Relaxed structures: ScZnAlO4

Biaxial strain was applied to ScZnAlO4 in the (0001) plane. Positive strain is tensile. Indices refer to the conventional cell of the ordered crystal (R3m). The atoms and the rest of the lattice relaxed, so that the only stress is the imposed one.

ScZnAlO4 (R3m), -1.5% biaxial strain in the (0001) plane, relaxed in LDA (VASP):
{"group": "R3m", "cell": {"a": 3.141, "c": 25.36}, "sites": [["Al", "3a", 0, 0, 0.214], ["O", "3a", 0, 0, 0.1398], ["O", "3a", 0, 0, 0.288], ["O", "3a", 0, 0, 0.7029], ["O", "3a", 0, 0, 0.8817], ["Sc", "3a", 0, 0, 0.9948], ["Zn", "3a", 0, 0, 0.7787]]}

ScZnAlO4 (R3m), -0.75% biaxial strain in the (0001) plane, relaxed in LDA (VASP):
{"group": "R3m", "cell": {"a": 3.165, "c": 25.199}, "sites": [["Al", "3a", 0, 0, 0.2141], ["O", "3a", 0, 0, 0.1395], ["O", "3a", 0, 0, 0.2882], ["O", "3a", 0, 0, 0.7026], ["O", "3a", 0, 0, 0.8818], ["Sc", "3a", 0, 0, 0.9947], ["Zn", "3a", 0, 0, 0.779]]}

ScZnAlO4 (R3m), +0.75% biaxial strain in the (0001) plane, relaxed in LDA (VASP):
{"group": "R3m", "cell": {"a": 3.213, "c": 24.874}, "sites": [["Al", "3a", 0, 0, 0.2142], ["O", "3a", 0, 0, 0.139], ["O", "3a", 0, 0, 0.2885], ["O", "3a", 0, 0, 0.7022], ["O", "3a", 0, 0, 0.8819], ["Sc", "3a", 0, 0, 0.9946], ["Zn", "3a", 0, 0, 0.7796]]}

ScZnAlO4 (R3m), +1.5% biaxial strain in the (0001) plane, relaxed in LDA (VASP):
{"group": "R3m", "cell": {"a": 3.237, "c": 24.709}, "sites": [["Al", "3a", 0, 0, 0.7858], ["O", "3a", 0, 0, 0.1181], ["O", "3a", 0, 0, 0.298], ["O", "3a", 0, 0, 0.7113], ["O", "3a", 0, 0, 0.8612], ["Sc", "3a", 0, 0, 0.0055], ["Zn", "3a", 0, 0, 0.2201]]}

ScZnAlO4 (R3m), +1.5% biaxial strain in the (0001) plane, other dimensions held, relaxed in LDA (VASP):
{"group": "R3m", "cell": {"a": 3.237, "c": 25.037}, "sites": [["Al", "3a", 0, 0, 0.7858], ["O", "3a", 0, 0, 0.1181], ["O", "3a", 0, 0, 0.2979], ["O", "3a", 0, 0, 0.7115], ["O", "3a", 0, 0, 0.8609], ["Sc", "3a", 0, 0, 0.0055], ["Zn", "3a", 0, 0, 0.2203]]}
